Relaxed structures: Ca3Al2Ge4

Films of Ca3Al2Ge4 with (110) faces were cut to different thicknesses. Each has the bulk's composition, and bare surfaces. Indices refer to the conventional cell of the ordered crystal (C2/m). The in-plane lattice was held at the bulk's, and all atoms relaxed.

The (110) surface of Ca3Al2Ge4 (C2/m), 3.8 Å film, relaxed in r2SCAN (VASP):
9
Lattice="8.6072 -0.0716 0 -2.1591 6.0666 0 0 0 16.0023" pbc="T T F"
Ca 1.043 5.921 6.633
Ge 6.941 4.547 6.938
Ge 2.704 2.707 7.098
Al 4.392 4.559 7.177
Ca -0.012 1.435 8.001
Al 2.032 4.307 8.826
Ge 5.879 0.092 8.904
Ge -0.517 4.318 9.064
Ca 5.382 2.944 9.369

The (110) surface of Ca3Al2Ge4 (C2/m), 3.8 Å film, relaxed in PBEsol (GPAW):
9
Lattice="8.5526 0 0 -2.096 5.9467 0 0 0 16.0023" pbc="T T F"
Ca 1.09 5.818 6.643
Ge 6.934 4.463 6.908
Ge 2.539 2.803 6.956
Al 4.389 4.506 7.062
Ca 0 1.411 8.001
Al 2.068 4.263 8.94
Ge 6.013 0.019 9.046
Ge -0.477 4.306 9.094
Ca 5.366 2.95 9.359

The (110) surface of Ca3Al2Ge4 (C2/m), 7.7 Å film, relaxed in r2SCAN (VASP):
18
Lattice="8.6072 -0.0716 0 -2.1591 6.0666 0 0 0 19.8481" pbc="T T F"
Ca 1.029 5.587 6.625
Ge 6.914 4.217 6.899
Al 4.392 4.38 7.249
Ge 2.648 2.643 7.3
Ca -0.147 1.333 7.874
Ge 5.562 0.395 8.303
Ge -0.462 4.531 9.059
Al 2.175 4.283 9.179
Ca 5.591 3.112 9.779
Ca 2.981 1.122 10.07
Al 6.397 -0.049 10.669
Ge -1.732 5.842 10.789
Ge 3.01 3.84 11.545
Ca 0.111 2.973 11.974
Ge 5.924 1.592 12.548
Al 2.021 5.921 12.599
Ge 1.658 0.017 12.949
Ca 5.384 4.714 13.223

The (110) surface of Ca3Al2Ge4 (C2/m), 7.7 Å film, relaxed in PBEsol (GPAW):
18
Lattice="8.5526 0 0 -2.096 5.9467 0 0 0 19.8481" pbc="T T F"
Ca 1.063 5.392 6.632
Ge 6.94 4.053 6.91
Ge 2.683 2.564 7.319
Al 4.421 4.338 7.261
Ca -0.133 1.242 7.914
Ge 5.473 0.508 8.234
Ge -0.399 4.417 9.081
Al 2.23 4.22 9.233
Ca 5.591 3.126 9.8
Ca 2.961 1.107 10.048
Al 6.323 0.013 10.615
Ge -1.697 5.763 10.767
Ge 3.08 3.725 11.614
Ca 0.133 2.991 11.934
Ge 5.87 1.669 12.529
Al 2.035 5.842 12.587
Ge 1.613 0.18 12.938
Ca 5.394 4.788 13.216

The (110) surface of Ca3Al2Ge4 (C2/m), 11.5 Å film, relaxed in r2SCAN (VASP):
27
Lattice="8.6072 -0.0716 0 -2.1591 6.0666 0 0 0 23.6939" pbc="T T F"
Ca 1.033 5.702 6.619
Ge 6.938 4.293 6.852
Al 4.401 4.501 7.14
Ge 2.733 2.677 7.281
Ca -0.099 1.427 7.881
Ge 5.589 0.417 8.35
Al 2.182 4.291 9.103
Ge -0.478 4.582 9.057
Ca 5.535 3.205 9.597
Ca 3.099 1.023 10.263
Al 4.244 5.982 10.699
Ge -1.772 5.962 10.764
Ge 2.909 3.884 11.468
Ca -0.024 2.871 11.847
Ge 5.651 1.785 12.226
Ge -0.434 5.846 12.93
Al 2.157 5.754 12.994
Ca 5.461 4.647 13.431
Ca 3.025 2.465 14.097
Ge 0.431 1.159 14.637
Al 6.378 1.379 14.591
Ge 2.971 5.253 15.343
Ca 0.052 4.314 15.813
Ge 5.827 2.993 16.413
Al 4.159 1.168 16.554
Ge 1.622 1.377 16.842
Ca 7.527 -0.032 17.075

The (110) surface of Ca3Al2Ge4 (C2/m), 11.5 Å film, relaxed in PBEsol (GPAW):
27
Lattice="8.5526 0 0 -2.096 5.9467 0 0 0 23.6939" pbc="T T F"
Ca 1.075 5.481 6.61
Ge 6.971 4.133 6.866
Al 4.438 4.417 7.13
Ge 2.793 2.543 7.301
Ca -0.069 1.321 7.922
Ge 5.521 0.485 8.291
Al 2.24 4.193 9.112
Ge -0.401 4.446 9.076
Ca 5.552 3.19 9.6
Ca 3.099 0.983 10.268
Al 4.254 5.92 10.664
Ge -1.711 5.84 10.762
Ge 2.968 3.798 11.487
Ca 0 2.822 11.847
Ge 5.585 1.846 12.207
Ge -0.384 5.751 12.932
Al 2.203 5.671 13.03
Ca 5.454 4.661 13.426
Ca 3.001 2.454 14.093
Ge 0.401 1.199 14.618
Al 6.312 1.451 14.582
Ge 3.031 5.159 15.403
Ca 0.069 4.324 15.772
Ge 5.76 3.101 16.393
Al 4.114 1.227 16.564
Ge 1.582 1.511 16.828
Ca 7.477 0.163 17.084

The (110) surface of Ca3Al2Ge4 (C2/m), 15.4 Å film, relaxed in r2SCAN (VASP):
36
Lattice="8.6072 -0.0716 0 -2.1591 6.0666 0 0 0 27.5398" pbc="T T F"
Ca 1.029 5.726 6.646
Ge 6.943 4.322 6.884
Al 4.409 4.538 7.169
Ge 2.744 2.712 7.323
Ca -0.108 1.487 7.869
Ge 5.58 0.454 8.353
Al 2.179 4.327 9.135
Ge -0.477 4.62 9.096
Ca 5.543 3.226 9.61
Ca 3.088 1.077 10.251
Al 4.234 6.004 10.68
Ge -1.785 6.028 10.756
Ge 2.919 3.893 11.503
Ca 0.002 2.925 11.856
Ge 5.675 1.793 12.24
Ge -0.462 5.876 12.942
Al 2.139 5.773 12.953
Ca 5.44 4.704 13.354
Ca 3.108 2.401 14.186
Ge 0.403 1.301 14.597
Al 6.41 1.332 14.587
Ge 2.874 5.312 15.3
Ca -0.061 4.252 15.683
Ge 5.629 3.212 16.037
Ge 1.726 1.149 16.783
Al 4.314 1.101 16.86
Ca 7.619 -0.039 17.289
Ca 3.005 3.879 17.929
Ge 0.418 2.557 18.444
Al 6.369 2.778 18.404
Ge 5.127 0.584 19.187
Ca 0.049 5.69 19.671
Ge 5.804 4.393 20.217
Al 4.139 2.567 20.371
Ge 1.605 2.783 20.656
Ca 7.519 1.379 20.894

The (110) surface of Ca3Al2Ge4 (C2/m), 15.4 Å film, relaxed in PBEsol (GPAW):
36
Lattice="8.5526 0 0 -2.096 5.9467 0 0 0 27.5398" pbc="T T F"
Ca 1.079 5.485 6.635
Ge 6.979 4.165 6.893
Al 4.451 4.427 7.161
Ge 2.797 2.563 7.325
Ca -0.074 1.355 7.909
Ge 5.516 0.501 8.289
Al 2.245 4.206 9.146
Ge -0.392 4.444 9.116
Ca 5.569 3.189 9.62
Ca 3.093 1.015 10.239
Al 4.251 5.916 10.643
Ge -1.715 5.888 10.748
Ge 2.997 3.767 11.521
Ca 0.046 2.854 11.855
Ge 5.636 1.834 12.229
Al 2.187 5.672 12.942
Ge -0.4 5.766 12.937
Ca 5.448 4.694 13.329
Ca 3.104 2.361 14.21
Ge 0.4 1.289 14.603
Al 6.365 1.383 14.597
Ge 2.916 5.221 15.31
Ca -0.046 4.201 15.685
Ge 5.555 3.288 16.019
Ge 1.715 1.167 16.792
Al 4.301 1.139 16.897
Ca 7.556 0.094 17.301
Ca 2.984 3.866 17.92
Ge 0.392 2.611 18.424
Al 6.308 2.849 18.394
Ge 5.133 0.608 19.251
Ca 0.074 5.7 19.631
Ge 5.756 4.492 20.214
Al 4.101 2.628 20.379
Ge 1.574 2.89 20.647
Ca 7.474 1.57 20.905
